Orthorhombic EuZnSe2 from first principles

The starting structure is that of BaCdS2 (Pnma), with Ba replaced by Eu, Cd replaced by Zn, and S replaced by Se.

VASP relaxed the atoms and the lattice in PBE+U, with PBE PAW potentials (Zn, Se, Eu), a 520 eV cutoff, Gaussian smearing of 0.05 eV, U = 6 eV on Eu f and 3×6×2 k-points along the computed cell's own vectors. The spins are collinear and spin–orbit coupling is left out, so no moment has an orbital part. An atom's moment is the part within a sphere round it, so the atoms' moments needn't add up to the cell's. In a test, a search of spin orders like the one below ended with antiparallel spins for three in four known antiferromagnets, and with parallel ones for seven in eight ferromagnets.

Computing times, on virtual CPUs of a shared Intel Xeon server
Method | k-points | Work | Runs | Total CPU time
PBE+U (VASP) | 3×6×2 | 1 cell of 16 atoms, relaxed | 7 | 8.6 h
A total includes any relaxation, mostly from another method's geometry, and further runs for band edges, spin states, other properties or references, whose cells and meshes can differ.

The PBE+U formation energy is against the pure elements, each relaxed by the same method. It includes the fitted corrections of Wang et al. (2021) that the Materials Project uses: −0.472 eV for each Se. In a test on known compounds, such values lay typically 0.05 eV per atom from measured enthalpies, and over 0.18 in one case of ten. It doesn't show whether the crystal is stable against other compounds.

The crystal is orthorhombic (Pnma). Its 16-atom cell in extended XYZ format, in Å:
16
Lattice="7.4226 0 0 0 4.0904 0 0 0 13.8797" pbc="T T T"
Zn 5.943 3.068 12.191
Zn 2.232 3.068 8.628
Zn 1.479 1.023 1.688
Zn 5.19 1.023 5.252
Se 5.798 3.068 6.47
Se 1.625 1.023 7.409
Se 2.087 3.068 0.469
Se 5.336 1.023 13.41
Se 6.987 1.023 3.202
Se 4.147 3.068 10.142
Se 3.275 1.023 3.737
Se 0.436 3.068 10.677
Eu 4.915 3.068 1.977
Eu 2.508 1.023 11.903
Eu 1.203 3.068 4.963
Eu 6.219 1.023 8.916

Spin moments in μB, in the same order of atoms:
PBE+U: 0.00 0.00 0.00 0.00 0.00 0.00 0.00 0.00 0.00 0.00 0.00 0.00 6.74 −6.74 −6.74 6.74

Property | Method and value
Net spin moment of the 16-atom cell | PBE+U gives 0.00 μB
Formation energy | PBE+U gives −1.521 eV/atom
Volume | PBE+U gives 26.34 Å³ per atom

In PBE+U the state given has antiparallel spins that cancel, and a gap at the computed k-points. Its spins started with sizes of 7 μB on Eu. The crystal was first relaxed from a start with parallel spins, and two other patterns of signs were then tried at that geometry. The lower lay 2 meV per atom of Eu below the first state, so it was relaxed in its turn and is the one given. The first had parallel spins, with a net moment of 28.00 μB for this cell. So small a difference leaves the true order open. The relaxation kept the symmetry of the atoms and their starting spins. Any distortions of under 0.02 Å were then averaged out.